Relaxed structures: Ba2AgSi3

In Ba2AgSi3, one Si atom in 12 (site 2 of 2) was replaced by Ga, As or In. All runs used one cell of 24 atoms, in which the atoms and the lattice relaxed.

Ba2AgSi3 (Fddd), relaxed in PBE (VASP):
{"group": "Fddd", "origin": 2, "cell": {"a": 8.644, "b": 14.985, "c": 19.844}, "sites": [["Ag", "16f", 0.125, 0.292, 0.125], ["Ba", "16g", 0.125, 0.125, 0.0007], ["Ba", "16g", 0.125, 0.125, 0.5006], ["Si", "16f", 0.125, 0.2846, 0.625], ["Si", "32h", 0.114, 0.2953, 0.8784]]}

Ga substituting for Si (site 2 of 2) in Ba2AgSi3 (Fddd), 1 in 12, relaxed in PBE (VASP):
24
Lattice="8.6779 0 0.0002 -4.339 -7.5253 -0.0001 4.3387 0 -9.9251" pbc="T T T"
Si 2.271 -6.328 -9.881
Si 10.747 -1.2 -9.888
Ba -0.001 -7.514 -7.451
Ba 4.352 -7.52 -7.457
Ba 2.169 -3.755 -7.433
Ba 6.508 -3.801 -7.442
Ag 2.169 -6.224 -4.963
Si 6.508 -6.175 -4.962
Si -0.084 -4.968 -5.042
Si 4.402 -2.579 -5.046
Ag 2.169 -1.255 -4.963
Ga 6.508 -1.33 -4.962
Si 4.423 -4.968 -4.883
Si 8.615 -2.579 -4.878
Ba -0.013 -7.52 -2.469
Ba 4.34 -7.514 -2.475
Ba 2.17 -3.755 -2.492
Ba 6.508 -3.801 -2.483
Si 2.068 -6.328 -0.044
Si 0 -5.124 0
Ag 4.339 -5.01 0
Ag 0 -2.509 0
Si 4.339 -2.397 0
Si 2.269 -1.2 -0.037

As substituting for Si (site 2 of 2) in Ba2AgSi3 (Fddd), 1 in 12, relaxed in PBE (VASP):
24
Lattice="8.6384 0 0.0041 -4.3192 -7.5109 -0.0021 4.3144 0 -9.9211" pbc="T T T"
Si 2.248 -6.317 -9.88
Si 10.7 -1.196 -9.868
Ba 2.149 -3.752 -7.492
Ba 4.324 -0.016 -7.47
Ba 8.626 -0.013 -7.473
Ba 6.472 -3.737 -7.425
Si 6.476 -6.173 -4.958
Ag 2.157 -6.109 -4.961
Si -0.116 -4.972 -5.022
Si 4.324 -2.599 -5.031
As 6.476 -1.347 -4.958
Ag 2.157 -1.234 -4.961
Si 4.43 -4.972 -4.899
Si 8.629 -2.599 -4.886
Ba 6.481 -3.737 -2.492
Ba 2.166 -3.752 -2.429
Ba 4.327 -0.013 -2.444
Ba 8.629 -0.016 -2.447
Si 2.066 -6.317 -0.041
Si 0 -5.111 0
Ag 4.319 -5.012 0.002
Ag 0 -2.509 0
Si 4.319 -2.407 0.002
Si 2.253 -1.196 -0.049

In substituting for Si (site 2 of 2) in Ba2AgSi3 (Fddd), 1 in 12, relaxed in PBE (VASP):
24
Lattice="8.7425 0 0.0058 -4.3712 -7.5768 -0.0029 4.3645 0 -9.9437" pbc="T T T"
Si 2.286 -6.374 -9.896
Si 10.816 -1.206 -9.93
Ba -0.028 -7.56 -7.49
Ba 4.406 -7.556 -7.49
Ba 2.168 -3.782 -7.479
Ba 6.546 -3.849 -7.465
Si -0.091 -5.017 -5.073
Si 4.344 -2.656 -5.086
Ag 2.182 -6.155 -4.972
Si 6.554 -6.223 -4.969
Ag 2.182 -1.257 -4.972
In 6.554 -1.308 -4.969
Si 4.455 -5.017 -4.871
Si 8.763 -2.656 -4.852
Ba -0.042 -7.556 -2.454
Ba 4.392 -7.56 -2.454
Ba 2.196 -3.782 -2.465
Ba 6.561 -3.849 -2.473
Si 2.079 -6.374 -0.047
Si 0 -5.163 0
Ag 4.371 -5.041 0.003
Ag 0 -2.526 0
Si 4.371 -2.404 0.003
Si 2.291 -1.206 -0.008
